Relaxed structures: MoOS

In MoOS, every Mo atom was replaced by Sn or Pt. Each began in the structure of MoOS, and the atoms and the lattice relaxed within its symmetry.

MoOS (P4/nmm), relaxed in PBE+D3(BJ):
{"group": "P4/nmm", "origin": 2, "cell": {"a": 3.219, "c": 7.799}, "sites": [["Mo", "2c", 0.25, 0.25, 0.8307], ["O", "2a", 0.25, 0.75, 0], ["S", "2c", 0.25, 0.25, 0.3252]]}

SnOS (P4/nmm), unstable to distortion according to a learned potential, relaxed in PBE+D3(BJ):
{"group": "P4/nmm", "origin": 2, "cell": {"a": 3.552, "c": 7.433}, "sites": [["O", "2a", 0.25, 0.75, 0], ["S", "2c", 0.25, 0.25, 0.344], ["Sn", "2c", 0.25, 0.25, 0.8299]]}

PtOS (P4/nmm), unstable to distortion according to a learned potential, relaxed in PBE+D3(BJ):
{"group": "P4/nmm", "origin": 2, "cell": {"a": 3.594, "c": 5.848}, "sites": [["O", "2a", 0.25, 0.75, 0], ["Pt", "2c", 0.25, 0.25, 0.7608], ["S", "2c", 0.25, 0.25, 0.3702]]}

SnOS (P4/nmm), held on the lattice of MoOS, relaxed in PBE+D3(BJ):
{"group": "P4/nmm", "origin": 2, "cell": {"a": 3.218, "c": 7.8}, "sites": [["O", "2a", 0.25, 0.75, 0], ["S", "2c", 0.25, 0.25, 0.3494], ["Sn", "2c", 0.25, 0.25, 0.8216]]}
